Relaxed structures: Zr2Pd9Cu

One point defect at a time was put into Zr2Pd9Cu: Zr vacancy; Cu-on-Pd antisite (site 2 of 4); Pd vacancy (site 4 of 4). The perfect cell has 24 atoms. Its lattice was held, and the atoms relaxed.

Zr2Pd9Cu (P4/mmm), relaxed in r2SCAN:
{"group": "P4/mmm", "cell": {"a": 3.966, "c": 11.782}, "sites": [["Cu", "1a", 0, 0, 0], ["Pd", "1c", 0.5, 0.5, 0], ["Pd", "2e", 0, 0.5, 0.5], ["Pd", "2h", 0.5, 0.5, 0.3321], ["Pd", "4i", 0, 0.5, 0.1619], ["Zr", "2g", 0, 0, 0.324]]}

Zr2Pd9Cu (P4/mmm), relaxed in PBEsol:
{"group": "P4/mmm", "cell": {"a": 3.934, "c": 11.698}, "sites": [["Cu", "1a", 0, 0, 0], ["Pd", "1c", 0.5, 0.5, 0], ["Pd", "2e", 0, 0.5, 0.5], ["Pd", "2h", 0.5, 0.5, 0.3316], ["Pd", "4i", 0, 0.5, 0.1612], ["Zr", "2g", 0, 0, 0.3244]]}

A neutral Zr vacancy in Zr2Pd9Cu (P4/mmm), 24-atom cell, relaxed in r2SCAN:
{"group": "I4mm", "cell": {"a": 5.609, "c": 23.564}, "sites": [["Cu", "2a", 0, 0, 0.0008], ["Cu", "2a", 0, 0, 0.5043], ["Pd", "4b", 0, 0.5, 0.001], ["Pd", "4b", 0, 0.5, 0.1658], ["Pd", "4b", 0, 0.5, 0.3339], ["Pd", "8c", 0.246, 0.246, 0.0823], ["Pd", "8c", 0.2469, 0.2469, 0.2486], ["Pd", "8c", 0.2488, 0.2488, 0.9194], ["Zr", "2a", 0, 0, 0.3379], ["Zr", "2a", 0, 0, 0.6615], ["Zr", "2a", 0, 0, 0.831]]}

A neutral Zr vacancy in Zr2Pd9Cu (P4/mmm), 24-atom cell, relaxed in PBEsol:
{"group": "I4mm", "cell": {"a": 5.564, "c": 23.396}, "sites": [["Cu", "2a", 0, 0, 0.0009], ["Cu", "2a", 0, 0, 0.5039], ["Pd", "4b", 0, 0.5, 0.0012], ["Pd", "4b", 0, 0.5, 0.1655], ["Pd", "4b", 0, 0.5, 0.334], ["Pd", "8c", 0.2457, 0.2457, 0.0822], ["Pd", "8c", 0.247, 0.247, 0.2484], ["Pd", "8c", 0.249, 0.249, 0.9197], ["Zr", "2a", 0, 0, 0.3374], ["Zr", "2a", 0, 0, 0.6619], ["Zr", "2a", 0, 0, 0.8314]]}

A neutral Cu-on-Pd antisite (site 2 of 4) in Zr2Pd9Cu (P4/mmm), 24-atom cell, relaxed in r2SCAN:
{"group": "Fmmm", "cell": {"a": 7.933, "b": 7.933, "c": 23.564}, "sites": [["Cu", "4a", 0, 0, 0], ["Cu", "8d", 0.25, 0, 0.25], ["Pd", "4b", 0, 0, 0.5], ["Pd", "8c", 0, 0.25, 0.25], ["Pd", "8e", 0.25, 0.25, 0], ["Pd", "8i", 0, 0, 0.1686], ["Pd", "8i", 0, 0, 0.3317], ["Pd", "16j", 0.25, 0.25, 0.1684], ["Pd", "16m", 0, 0.2428, 0.0824], ["Zr", "16n", 0.2464, 0, 0.4108]]}

A neutral Cu-on-Pd antisite (site 2 of 4) in Zr2Pd9Cu (P4/mmm), 24-atom cell, relaxed in PBEsol:
{"group": "Fmmm", "cell": {"a": 7.869, "b": 7.869, "c": 23.396}, "sites": [["Cu", "4a", 0, 0, 0], ["Cu", "8d", 0.25, 0, 0.25], ["Pd", "4b", 0, 0, 0.5], ["Pd", "8c", 0, 0.25, 0.25], ["Pd", "8e", 0.25, 0.25, 0], ["Pd", "8i", 0, 0, 0.1688], ["Pd", "8i", 0, 0, 0.3314], ["Pd", "16j", 0.25, 0.25, 0.1688], ["Pd", "16m", 0, 0.2436, 0.0828], ["Zr", "16n", 0.2466, 0, 0.4112]]}

A neutral Pd vacancy (site 4 of 4) in Zr2Pd9Cu (P4/mmm), 24-atom cell, relaxed in r2SCAN:
23
Lattice="-3.9664 3.9664 0 -3.9664 -3.9664 0 -3.9664 0 11.7821" pbc="T T T"
Cu -3.966 -3.955 0.028
Cu -3.966 -0.012 0.028
Pd -5.858 -1.983 0.06
Pd -2.075 -1.983 0.06
Pd -5.95 0 1.912
Pd -1.983 0 1.912
Pd -3.966 1.983 1.892
Zr -7.933 0.026 3.778
Zr -3.966 -0.026 3.778
Pd -5.934 -1.983 3.882
Pd -5.965 1.983 3.882
Pd -3.966 -1.983 5.865
Pd -5.95 0 5.867
Pd -1.983 0 5.867
Pd -3.966 1.983 5.863
Pd -5.944 -1.983 7.868
Pd -5.955 1.983 7.868
Zr -7.933 0.01 7.969
Zr -3.966 -0.01 7.969
Pd -7.933 -1.983 9.864
Pd -9.916 0 9.894
Pd -5.95 0 9.894
Pd -7.933 1.983 9.923

A neutral Pd vacancy (site 4 of 4) in Zr2Pd9Cu (P4/mmm), 24-atom cell, relaxed in PBEsol:
23
Lattice="-3.9345 3.9345 0 -3.9345 -3.9345 0 -3.9345 0 11.6981" pbc="T T T"
Cu -3.934 -3.923 0.029
Cu -3.934 -0.012 0.029
Pd -5.815 -1.967 0.058
Pd -2.054 -1.967 0.058
Pd -5.902 0 1.89
Pd -1.967 0 1.89
Pd -3.934 1.967 1.872
Zr -7.869 0.033 3.75
Zr -3.934 -0.033 3.75
Pd -5.897 -1.967 3.853
Pd -5.906 1.967 3.853
Pd -3.934 -1.967 5.821
Pd -5.902 0 5.825
Pd -1.967 0 5.825
Pd -3.934 1.967 5.824
Pd -5.895 -1.967 7.817
Pd -5.908 1.967 7.817
Zr -7.869 0.008 7.906
Zr -3.934 -0.008 7.906
Pd -7.869 -1.967 9.801
Pd -9.836 0 9.831
Pd -5.902 0 9.831
Pd -7.869 1.967 9.857
